Orthorhombic Ba4CuCrO6 from first principles

The starting structure is that of Ba4AgAuO6 (Cmcm), with Ag replaced by Cr, and Au replaced by Cu.

VASP relaxed the atoms and the lattice in PBE+U, with PBE PAW potentials (O, Cr_pv, Cu, Ba_sv_GW), a 520 eV cutoff, Gaussian smearing of 0.05 eV, U = 3.7 eV on Cr d and 4×4×2 k-points along the computed cell's own vectors. r2SCAN was run once at that geometry, with no U, from the same starting spins. Its potential for Cr has the 3p shell in the core. The spins are collinear and spin–orbit coupling is left out, so no moment has an orbital part. An atom's moment is the part within a sphere round it, so the atoms' moments needn't add up to the cell's. In a test, such moments on V to Ni lay typically 0.2 to 0.4 μB from measured ordered moments. In a test, a search of spin orders like the one below ended with antiparallel spins for three in four known antiferromagnets, and with parallel ones for seven in eight ferromagnets.

Computing times, on virtual CPUs of a shared server
Method | k-points | Work | Runs | Total CPU time
PBE+U (VASP) | 4×4×2 | 1 cell of 24 atoms, relaxed | 6 | 5.8 h
r2SCAN (VASP) | 4×4×2 | 1 cell of 24 atoms, fixed geometry | 1 | 2.6 h
A total includes any relaxation, mostly from another method's geometry, and further runs for band edges, spin states, other properties or references, whose cells and meshes can differ.

The PBE+U formation energy is against the pure elements, each relaxed by the same method but with no U on Cr. It includes the fitted corrections of Wang et al. (2021) that the Materials Project uses: −0.687 eV for each O and −1.999 eV for each Cr. In a test on known compounds, such values lay typically 0.05 eV per atom from measured enthalpies, and over 0.18 in one case of ten. It doesn't show whether the crystal is stable against other compounds.

The crystal is orthorhombic (Cmcm). Its 24-atom cell in fractional coordinates:
a, b, c = 7.076, 7.076, 11.785 Å; α, β, γ = 90°, 90°, 48.71°
O 0.5424 0.7643 0.25
O 0.8538 0.8538 0.5
O 0.2357 0.4576 0.25
O 0.655 0.345 0.3711
O 0.8538 0.8538 0
O 0.1462 0.1462 0
O 0.7643 0.5424 0.75
O 0.4576 0.2357 0.75
O 0.655 0.345 0.1289
O 0.1462 0.1462 0.5
O 0.345 0.655 0.6289
O 0.345 0.655 0.8711
Cr 0.4526 0.5474 0.25
Cr 0.5474 0.4526 0.75
Cu 0 0 0
Cu 0 0 0.5
Ba 0.923 0.7861 0.75
Ba 0.3505 0.3505 0.5
Ba 0.077 0.2139 0.25
Ba 0.2139 0.077 0.75
Ba 0.7861 0.923 0.25
Ba 0.6495 0.6495 0
Ba 0.6495 0.6495 0.5
Ba 0.3505 0.3505 0

Spin moments in μB, in the same order of atoms:
PBE+U: 0.00 0.00 0.00 −0.04 0.00 0.00 0.00 0.00 −0.04 0.00 0.04 0.04 2.91 −2.91 0.00 0.00 −0.01 0.00 0.01 −0.01 0.01 0.00 0.00 0.00
r2SCAN: 0.02 0.00 0.02 −0.01 0.00 0.00 −0.02 −0.02 −0.01 0.00 0.01 0.01 2.76 −2.75 0.00 0.00 −0.01 0.00 0.01 −0.01 0.01 0.00 0.00 0.00

Property | Method and value
Net spin moment of the 24-atom cell | PBE+U gives 0.00 μB, r2SCAN gives 0.00 μB
Formation energy | PBE+U gives −2.454 eV/atom
Volume | PBE+U gives 18.47 Å³ per atom

In PBE+U the state given has antiparallel spins that cancel, and a gap at the computed k-points. Its spins started with sizes of 4 μB on Cr. The crystal was first relaxed from a start with parallel spins, and one other pattern of signs was then tried at that geometry. That lay 3 meV per atom of Cr below the first state, so it was relaxed in its turn and is the one given. The first had parallel spins, with a net moment of 6.00 μB for this cell. So small a difference leaves the true order open. The relaxation kept the symmetry of the atoms and their starting spins. Any distortions of under 0.02 Å were then averaged out.